Computed properties of NaAgTaNbO6 (R3)

This crystal was derived from NaLiNb2O6 (R3; itself made from LiNbO3 by substitution) by replacing 50% of the Nb by Ta in an ordered pattern, then replacing Li by Ag.

How was it computed?
PBEsol: plane-wave DFT (VASP), gave the structure
HSE06@PBE: hybrid DFT (GPAW), at the PBEsol geometry
MACE-MPA-0: machine-learned potential, relaxed for itself

Computing times, on virtual CPUs of a shared server
Method | k-points | One run
PBEsol (VASP) | 6×6×6 | not given
HSE06@PBE (GPAW) | 3×3×3 | 2.5 min on 4 CPUs
MACE-MPA-0 | n/a | under 1 s on 1 CPU
One run is the wall time to compute the 10-atom cell from scratch, at fixed geometry with those k-points, plus any analysis of its bands, orbitals and charges, which differs between methods.

The HSE06@PBE k-mesh misses a band edge, which was reached by a step of 0.18 eV along the PBEsol bands. In PBEsol, the conduction edge lies off the points of symmetry and was only roughly located, which at times puts the electron mass 10% or more off.

Where are the atoms?
The crystal is trigonal (R3). Its primitive cell in fractional coordinates:
a, b, c = 6.096, 6.096, 6.096 Å; α, β, γ = 52°, 52°, 52°
Ag 0.3627 0.3627 0.3627
O 0.0304 0.4404 0.8153
O 0.8153 0.0304 0.4404
O 0.4404 0.8153 0.0304
O 0.9661 0.5588 0.1862
O 0.1862 0.9661 0.5588
O 0.5588 0.1862 0.9661
Na 0.6406 0.6406 0.6406
Ta 0.8478 0.8478 0.8478
Nb 0.1517 0.1517 0.1517

What does the calculation predict?
Band gap (eV): PBEsol gives 2.67, HSE06@PBE gives 4.76
Formation energy (eV/atom): PBEsol gives −2.314, MACE-MPA-0 gives −2.367
Volume per atom (Å³): PBEsol gives 13.01, MACE-MPA-0 gives 13.81
Bulk modulus (GPa): MACE-MPA-0 gives 77
Harmonic-mean electron mass (m_e): PBEsol gives 1.821

In PBEsol the gap is indirect; the valence edge is mainly Ag d and O p.

What is known of its stability?
At 0 K, MACE-MPA-0 finds no imaginary vibration in a supercell of 80 atoms.